Computed properties of VMoNbS6 (Cm)

The starting structure is that of MoS2 (R3m), with 1/3 of the Mo replaced by V and 1/3 of the Mo replaced by Nb in one ordered arrangement.

The geometry is from r2SCAN+D3(BJ) (our DFT code, 500 eV cutoff) under symmetry constraints. Values from rVV10 (our DFT code) and the hybrid HSE06+D3(BJ) (our DFT code) follow a separate relaxation.

Computing times, on virtual CPUs of a shared AMD EPYC server
Method | k-points | One run
r2SCAN+D3(BJ) (our DFT code) | 9×5×9 | 2 min on 1 CPU
rVV10 (our DFT code) | 9×5×9 | 1.8 min on 1 CPU
MGGAC (VASP) | 9×5×9 | not given
r2SCAN (VASP) | 9×5×9 | not given
HSE06+D3(BJ) (our DFT code) | 9×5×9 | 75 s on 8 CPUs
PBEsol+DMFT (w2dynamics) | 12×6×12 | not given
One run is the wall time to compute the 9-atom cell from scratch, at fixed geometry with those k-points, plus any analysis of its bands, orbitals and charges, which differs between methods. DMFT's k-points and times are for primitive cells, which can have fewer atoms, and one run covers its bands and all the iterations of its loop.

The formation energy's elemental references include the S8 molecule. HSE06+D3(BJ) (our DFT code): In tests on layered crystals, this functional made a layer's own lattice about 1% too small, and put the layers about 3% too close. HSE06+D3(BJ) tends to make a metal's bands too wide and its moments too large, so a GGA is often nearer to measurement. The density of states is a broadened average over interpolated bands, and can be 20% or more from the value at the Fermi level itself.

The crystal is monoclinic, Cm (No. 8), with a = 16.721 Å, b = 3.224 Å, c = 6.281 Å, β = 107.4°. Its sites are S 2a (0.1958, 0, 0.737), 2a (0.2548, 0, 0.262), 2a (0.8621, 0, 0.744), 2a (0.9197, 0, 0.257), 2a (0.5242, 0, 0.757), 2a (0.5791, 0, 0.244); V 2a (0.9926, 0, 0.001); Nb 2a (0.6697, 0, 0.001); Mo 2a (0.3361, 0, 0.001).

Property | Method and value
Formation energy (eV/atom) | r2SCAN+D3(BJ) gives −1.139, rVV10 gives −1.036, HSE06+D3(BJ) gives −1.146
Volume per atom (Å³) | r2SCAN+D3(BJ) gives 17.95, rVV10 gives 18.60, HSE06+D3(BJ) gives 16.67
Bulk modulus (GPa) | rVV10 gives 54
Density of states at E_F (states/eV per atom) | r2SCAN+D3(BJ) gives 0.36, rVV10 gives 0.46
Shear modulus (GPa) | rVV10 gives 31
Highest phonon at Γ (cm⁻¹) | r2SCAN+D3(BJ) gives 425, rVV10 gives 392

It has no band gap in r2SCAN+D3(BJ), and the states at the Fermi level are mainly V d and Nb d. Dynamical mean-field theory (PBEsol+DMFT in w2dynamics; U = 3 eV and J = 0.48 eV on Nb d; U = 4.9 eV and J = 0.64 eV on V d; a static U of 3 eV on S p) describes the paramagnet at 600 K. Such results depend on U and J, and some true Mott insulators stay metals. The paramagnet is a Fermi liquid. It has a mass enhancement of 1.2 and no large unscreened d moment.

At 0 K, r2SCAN+D3(BJ) finds no imaginary vibration at the zone centre.